Relaxed structures: SnO2

Biaxial strain was applied to SnO2 in the (110) plane. Positive strain is tensile. The atoms and the rest of the lattice relaxed, so that the only stress is the imposed one.

SnO2 (P42/mnm), -1% biaxial strain in the (110) plane, relaxed in r2SCAN (VASP):
{"group": "Cmmm", "cell": {"a": 6.673, "b": 6.767, "c": 3.176}, "sites": [["O", "4h", 0.1945, 0, 0.5], ["O", "4i", 0, 0.3051, 0], ["Sn", "2a", 0, 0, 0], ["Sn", "2c", 0, 0.5, 0.5]]}

SnO2 (P42/mnm), -1% biaxial strain in the (110) plane, relaxed in PBEsol (VASP):
{"group": "Cmmm", "cell": {"a": 6.683, "b": 6.776, "c": 3.184}, "sites": [["O", "4h", 0.1941, 0, 0.5], ["O", "4i", 0, 0.3055, 0], ["Sn", "2a", 0, 0, 0], ["Sn", "2c", 0, 0.5, 0.5]]}

SnO2 (P42/mnm), -1% biaxial strain in the (110) plane, relaxed in mBEEF (VASP):
{"group": "Cmmm", "cell": {"a": 6.679, "b": 6.773, "c": 3.172}, "sites": [["O", "4h", 0.1944, 0, 0.5], ["O", "4i", 0, 0.3052, 0], ["Sn", "2a", 0, 0, 0], ["Sn", "2c", 0, 0.5, 0.5]]}

SnO2 (P42/mnm), -2% biaxial strain in the (110) plane, relaxed in r2SCAN (VASP):
{"group": "Cmmm", "cell": {"a": 6.606, "b": 6.794, "c": 3.144}, "sites": [["O", "4h", 0.1948, 0, 0.5], ["O", "4i", 0, 0.3044, 0], ["Sn", "2a", 0, 0, 0], ["Sn", "2c", 0, 0.5, 0.5]]}

SnO2 (P42/mnm), -2% biaxial strain in the (110) plane, relaxed in PBEsol (VASP):
{"group": "Cmmm", "cell": {"a": 6.615, "b": 6.803, "c": 3.152}, "sites": [["O", "4h", 0.1944, 0, 0.5], ["O", "4i", 0, 0.3048, 0], ["Sn", "2a", 0, 0, 0], ["Sn", "2c", 0, 0.5, 0.5]]}

SnO2 (P42/mnm), -2% biaxial strain in the (110) plane, relaxed in mBEEF (VASP):
{"group": "Cmmm", "cell": {"a": 6.611, "b": 6.801, "c": 3.14}, "sites": [["O", "4h", 0.1947, 0, 0.5], ["O", "4i", 0, 0.3045, 0], ["Sn", "2a", 0, 0, 0], ["Sn", "2c", 0, 0.5, 0.5]]}

SnO2 (P42/mnm), -3% biaxial strain in the (110) plane, relaxed in r2SCAN (VASP):
{"group": "Cmmm", "cell": {"a": 6.538, "b": 6.822, "c": 3.111}, "sites": [["O", "4h", 0.1951, 0, 0.5], ["O", "4i", 0, 0.3036, 0], ["Sn", "2a", 0, 0, 0], ["Sn", "2c", 0, 0.5, 0.5]]}

SnO2 (P42/mnm), -3% biaxial strain in the (110) plane, relaxed in PBEsol (VASP):
{"group": "Cmmm", "cell": {"a": 6.548, "b": 6.831, "c": 3.12}, "sites": [["O", "4h", 0.1947, 0, 0.5], ["O", "4i", 0, 0.304, 0], ["Sn", "2a", 0, 0, 0], ["Sn", "2c", 0, 0.5, 0.5]]}

SnO2 (P42/mnm), -3% biaxial strain in the (110) plane, relaxed in mBEEF (VASP):
{"group": "Cmmm", "cell": {"a": 6.544, "b": 6.829, "c": 3.108}, "sites": [["O", "4h", 0.195, 0, 0.5], ["O", "4i", 0, 0.3037, 0], ["Sn", "2a", 0, 0, 0], ["Sn", "2c", 0, 0.5, 0.5]]}

SnO2 (P42/mnm), -3% biaxial strain in the (110) plane, other dimensions held, relaxed in r2SCAN (VASP):
{"group": "Cmmm", "cell": {"a": 6.538, "b": 6.74, "c": 3.111}, "sites": [["O", "4h", 0.1953, 0, 0.5], ["O", "4i", 0, 0.3036, 0], ["Sn", "2a", 0, 0, 0], ["Sn", "2c", 0, 0.5, 0.5]]}

SnO2 (P42/mnm), -3% biaxial strain in the (110) plane, other dimensions held, relaxed in PBEsol (VASP):
{"group": "Cmmm", "cell": {"a": 6.548, "b": 6.75, "c": 3.12}, "sites": [["O", "4h", 0.195, 0, 0.5], ["O", "4i", 0, 0.3039, 0], ["Sn", "2a", 0, 0, 0], ["Sn", "2c", 0, 0.5, 0.5]]}

SnO2 (P42/mnm), -3% biaxial strain in the (110) plane, other dimensions held, relaxed in mBEEF (VASP):
{"group": "Cmmm", "cell": {"a": 6.544, "b": 6.746, "c": 3.108}, "sites": [["O", "4h", 0.1953, 0, 0.5], ["O", "4i", 0, 0.3037, 0], ["Sn", "2a", 0, 0, 0], ["Sn", "2c", 0, 0.5, 0.5]]}
